Relaxed structures: GeSb2STe3

Sheets with different numbers of (0001) layers were taken from layered GeSb2STe3, stacked as in the bulk. Indices refer to the conventional cell of the ordered crystal (R3m). Each sheet stands free in vacuum, and its atoms and in-plane lattice relaxed.

A sheet of GeSb2STe3 (R3m), 1 layer, relaxed in rev-vdW-DF2 (Quantum ESPRESSO):
7
Lattice="4.1508 0 0 -2.0754 3.5947 0 0 0 23.566" pbc="T T F"
Te 0 0 6.438
Ge 0 2.396 7.896
Te 2.075 1.198 10.185
Sb 0 0 11.971
S 0 2.396 13.668
Sb 2.075 1.198 15.357
Te 0 0 17.126
